Crystal record: TaW2ReS8 (Pmm2)

TaW2ReS8 was derived from TaW2MoS8 (Pmm2; itself made from WS2 by substitution) by replacing Mo by Re.

The geometry is from PBE+D3(BJ) (VASP, 450 eV cutoff) under symmetry constraints.

Computing times, on virtual CPUs of a shared server
Method | k-points | One run
PBE+D3(BJ) (VASP) | 10×3×6 | 4 min on 2 CPUs
r2SCAN+rVV10 (VASP) | 10×3×6 | 7.4 min on 4 CPUs
One run is the wall time to compute the 12-atom cell from scratch, at fixed geometry with those k-points, plus any analysis of its bands, orbitals and charges, which differs between methods.

The density of states is a broadened average over interpolated bands, and can be 20% or more from the value at the Fermi level itself. The formation energy's elemental references include the S8 molecule.

Formation energy (eV/atom): PBE+D3(BJ) gives −0.878
Volume per atom (Å³): PBE+D3(BJ) gives 17.33
Density of states within 0.4 eV of E_F (states/eV per atom): PBE+D3(BJ) gives 0.35

It has no band gap in PBE+D3(BJ), and the states at the Fermi level are mainly Re d and W d.

data_TaW2ReS8
_symmetry_space_group_name_H-M 'Pmm2'
_symmetry_Int_Tables_number 25
_cell_length_a 3.203
_cell_length_b 11.774
_cell_length_c 5.515
_cell_angle_alpha 90
_cell_angle_beta 90
_cell_angle_gamma 90
loop_
_atom_site_label
_atom_site_fract_x
_atom_site_fract_y
_atom_site_fract_z
S1 0.5 0.3709 0.3307
S2 0 0.1347 0.1636
S3 0 0.3668 0.8341
S4 0.5 0.1329 0.6714
Re1 0 0.5 0.1606
Ta1 0.5 0 0.3324
W1 0 0 0.835
W2 0.5 0.5 0.6724